Relaxed structures: Sc3Ir2Cu

One point defect at a time was put into Sc3Ir2Cu: Sc vacancy (14-fold site); Ir vacancy; He interstitial. The perfect cell has 24 atoms. Its lattice was held, and the atoms relaxed.

Sc3Ir2Cu (Cmmm), relaxed in PBEsol:
{"group": "Cmmm", "cell": {"a": 4.566, "b": 13.718, "c": 3.127}, "sites": [["Cu", "2c", 0, 0.5, 0.5], ["Ir", "4j", 0, 0.166, 0.5], ["Sc", "2a", 0, 0, 0], ["Sc", "4i", 0, 0.3319, 0]]}

A neutral Sc vacancy (14-fold site) in Sc3Ir2Cu (Cmmm), 24-atom cell, relaxed in r2SCAN:
23
Lattice="4.5947 0 6.316 -4.5947 0 6.316 2.2973 -6.9038 3.158" pbc="T T T"
Ir 2.307 -4.646 4.732
Ir 0.124 -2.278 4.673
Cu 2.295 -0.038 4.706
Sc 2.297 -6.871 6.316
Sc -0.094 -4.43 6.293
Sc 2.297 -2.34 6.316
Sc -4.485 -0.096 6.326
Sc -0.11 -0.096 6.306
Cu 0.004 -6.727 7.769
Ir -2.288 -4.757 7.927
Ir 2.288 -4.646 7.9
Ir 0.115 -2.274 7.933
Cu 2.299 -0.038 7.926
Ir 4.471 -2.278 7.959
Sc -2.31 -2.361 9.252
Sc 4.595 -4.631 9.474
Sc 0 -4.533 9.474
Sc 0 -0.037 9.474
Sc 2.31 -2.361 9.696
Ir 2.288 -4.757 11.021
Ir -0.115 -2.274 11.015
Cu -0.004 -6.727 11.179
Sc 0.094 -4.43 12.655

A neutral Sc vacancy (14-fold site) in Sc3Ir2Cu (Cmmm), 24-atom cell, relaxed in PBEsol:
23
Lattice="4.5663 0 6.255 -4.5663 0 6.255 2.2832 -6.8588 3.1275" pbc="T T T"
Ir 0.121 -2.267 4.63
Ir 2.293 -4.608 4.685
Cu 2.282 -0.039 4.66
Sc -0.084 -4.411 6.232
Sc -0.104 -0.091 6.244
Sc 2.283 -6.829 6.255
Sc 2.283 -2.319 6.255
Sc -4.462 -0.091 6.266
Cu 0.002 -6.689 7.704
Ir -2.274 -4.717 7.845
Ir 2.274 -4.608 7.825
Ir 0.112 -2.262 7.853
Ir 4.445 -2.267 7.88
Cu 2.284 -0.039 7.85
Sc -2.294 -2.341 9.16
Sc 4.566 -4.601 9.382
Sc 0 -4.505 9.382
Sc 0 -0.035 9.382
Sc 2.294 -2.341 9.605
Ir 2.274 -4.717 10.92
Ir -0.112 -2.262 10.912
Cu -0.002 -6.689 11.061
Sc 0.084 -4.411 12.533

A neutral Ir vacancy in Sc3Ir2Cu (Cmmm), 24-atom cell, relaxed in r2SCAN:
23
Lattice="4.5947 0 6.316 -4.5947 0 6.316 2.2973 -6.9038 3.158" pbc="T T T"
Ir 0 -2.268 4.737
Cu 2.269 -0.083 4.697
Ir 2.285 -4.62 4.757
Cu -2.269 -0.083 4.777
Sc 2.304 -6.882 6.32
Sc -0.013 -4.559 6.33
Sc -2.298 -2.385 6.344
Sc 2.301 -2.323 6.305
Ir 2.297 -4.589 7.895
Ir 0.009 -2.253 7.907
Ir 4.586 -2.253 7.883
Sc -2.297 -2.385 9.446
Sc -2.289 -6.891 9.474
Sc 2.29 -6.882 9.47
Sc -0.016 -4.569 9.474
Sc 4.608 -4.559 9.46
Sc 2.293 -2.323 9.485
Ir 2.309 -4.62 11.033
Cu 0 -6.896 11.053
Cu 4.595 -6.879 11.053
Ir 0 -2.281 11.053
Sc 2.289 -6.891 12.632
Sc 0.016 -4.569 12.632

A neutral Ir vacancy in Sc3Ir2Cu (Cmmm), 24-atom cell, relaxed in PBEsol:
23
Lattice="4.5663 0 6.255 -4.5663 0 6.255 2.2832 -6.8588 3.1275" pbc="T T T"
Cu 2.252 -0.084 4.649
Ir 2.271 -4.584 4.722
Ir 0 -2.258 4.691
Cu -2.252 -0.084 4.733
Sc 2.287 -2.302 6.245
Sc 2.288 -6.836 6.258
Sc -0.018 -4.533 6.273
Sc -2.284 -2.373 6.284
Ir 2.283 -4.552 7.819
Ir 0.011 -2.235 7.832
Ir 4.555 -2.235 7.806
Cu -2.283 -0.005 7.819
Sc -2.276 -6.839 9.377
Sc 2.278 -6.836 9.38
Sc -0.021 -4.544 9.38
Sc 4.584 -4.533 9.364
Sc -2.282 -2.373 9.354
Sc 2.279 -2.302 9.392
Cu 4.566 -6.835 10.946
Ir 2.295 -4.584 10.916
Ir 0 -2.27 10.946
Sc 2.276 -6.839 12.515
Sc 0.021 -4.544 12.513

A neutral He interstitial in Sc3Ir2Cu (Cmmm), 24-atom cell, relaxed in r2SCAN:
25
Lattice="4.5947 0 6.316 -4.5947 0 6.316 2.2973 -6.9038 3.158" pbc="T T T"
Sc 2.237 -2.329 3.106
Cu 2.575 -0.036 4.344
Ir 2.208 -4.604 4.7
Ir -0.069 -2.247 4.731
Sc -0.069 -4.535 6.284
Sc 4.527 -4.524 6.285
Sc -2.378 -2.299 6.293
Sc 2.233 -2.323 6.276
Sc 2.385 -6.862 6.364
Cu 0.002 -6.865 7.795
Ir -0.068 -2.247 7.836
Ir -2.387 -4.605 7.863
Ir 2.207 -4.562 7.879
Ir 4.51 -2.232 7.866
Cu 2.579 -0.035 8.221
Sc -2.222 -6.874 9.441
Sc 2.119 -6.868 9.444
He 4.05 -6.506 9.446
Sc -0.085 -4.535 9.446
Sc 4.515 -4.489 9.44
Sc 2.225 -2.309 9.464
Ir 2.206 -4.563 11.012
Ir -0.084 -2.232 11.021
Cu 0.016 -6.863 11.095
Sc 2.384 -6.859 12.521

A neutral He interstitial in Sc3Ir2Cu (Cmmm), 24-atom cell, relaxed in PBEsol:
25
Lattice="4.5663 0 6.255 -4.5663 0 6.255 2.2832 -6.8588 3.1275" pbc="T T T"
Sc 2.224 -2.315 3.074
Cu 2.558 -0.043 4.311
Ir 2.195 -4.569 4.657
Ir -0.069 -2.239 4.683
Sc -0.068 -4.509 6.223
Sc 4.497 -4.499 6.225
Sc -2.365 -2.281 6.233
Sc 2.221 -2.295 6.215
Sc 2.375 -6.819 6.302
Cu 0.011 -6.822 7.722
Ir -2.371 -4.573 7.785
Ir 2.19 -4.525 7.8
Ir -0.068 -2.241 7.763
Ir 4.483 -2.223 7.792
Cu 2.562 -0.04 8.132
Sc -2.215 -6.831 9.35
Sc 4.488 -4.468 9.349
Sc 2.115 -6.827 9.352
He 4.002 -6.414 9.353
Sc -0.085 -4.515 9.355
Sc 2.212 -2.295 9.375
Ir 2.189 -4.529 10.909
Ir -0.082 -2.225 10.912
Cu 0.022 -6.821 10.987
Sc 2.374 -6.817 12.401
